Relaxed structures: TiNbSi4

Films of TiNbSi4 with (110) faces were cut to different thicknesses. Each has the bulk's composition, and bare surfaces. Indices refer to the conventional cell of the ordered crystal (F222). The in-plane lattice was held at the bulk's, and all atoms relaxed.

The (110) surface of TiNbSi4 (F222), 8.3 Å film, relaxed in PBE (VASP):
24
Lattice="8.6377 0 0 0 4.812 0 0 0 20.5995" pbc="T T F"
Si 4.535 1.833 6.43
Si 6.458 0.219 6.628
Ti 2.178 1.233 7.238
Nb 8.549 3.675 7.208
Si 6.449 2.453 7.894
Si 4.313 4.766 7.992
Si 8.6 1.256 8.413
Si 2.163 3.659 8.402
Ti 6.485 0.04 9.326
Nb 4.294 2.389 9.278
Si 2.129 1.061 9.856
Si 8.632 3.557 9.852
Si 4.313 0.035 10.747
Si 6.448 2.532 10.744
Nb 8.612 1.204 11.322
Ti 2.166 3.553 11.273
Si 4.281 2.337 12.186
Si 6.482 4.746 12.198
Si 8.632 3.639 12.608
Si 2.13 1.14 12.705
Ti 6.497 2.359 13.362
Nb 4.23 4.73 13.392
Si 2.139 3.373 13.972
Si 0.216 1.76 14.169
